Relaxed structures: Zr2Pt2GeSi

In Zr2Pt2GeSi, every Ge atom was replaced by Sn or Pb. Each began in the structure of Zr2Pt2GeSi, and the atoms and the lattice relaxed within its symmetry.

Zr2Pt2GeSi (R3m), relaxed in r2SCAN (VASP):
{"group": "R3m", "cell": {"a": 4.34, "c": 21.266}, "sites": [["Ge", "3a", 0, 0, 0.2498], ["Pt", "3a", 0, 0, 0.1235], ["Pt", "3a", 0, 0, 0.6268], ["Si", "3a", 0, 0, 0.75], ["Zr", "3a", 0, 0, 0.0001], ["Zr", "3a", 0, 0, 0.4999]]}

Zr2Pt2PbSi (R3m), relaxed in PBEsol (Quantum ESPRESSO):
{"group": "R3m", "cell": {"a": 4.402, "c": 21.784}, "sites": [["Pb", "3a", 0, 0, 0.7513], ["Pt", "3a", 0, 0, 0.3677], ["Pt", "3a", 0, 0, 0.8796], ["Si", "3a", 0, 0, 0.2506], ["Zr", "3a", 0, 0, 0.5034], ["Zr", "3a", 0, 0, 0.9974]]}

Zr2Pt2SnSi (R3m), held on the lattice of Zr2Pt2GeSi, relaxed in r2SCAN (VASP):
{"group": "R3m", "cell": {"a": 4.34, "c": 21.267}, "sites": [["Pt", "3a", 0, 0, 0.1221], ["Pt", "3a", 0, 0, 0.6292], ["Si", "3a", 0, 0, 0.7495], ["Sn", "3a", 0, 0, 0.2496], ["Zr", "3a", 0, 0, 0.002], ["Zr", "3a", 0, 0, 0.4975]]}

Zr2Pt2SnSi (R3m), held on the lattice of Zr2Pt2GeSi, relaxed in PBEsol (Quantum ESPRESSO):
{"group": "R3m", "cell": {"a": 4.311, "c": 21.126}, "sites": [["Pt", "3a", 0, 0, 0.3707], ["Pt", "3a", 0, 0, 0.878], ["Si", "3a", 0, 0, 0.2503], ["Sn", "3a", 0, 0, 0.7505], ["Zr", "3a", 0, 0, 0.5024], ["Zr", "3a", 0, 0, 0.9982]]}
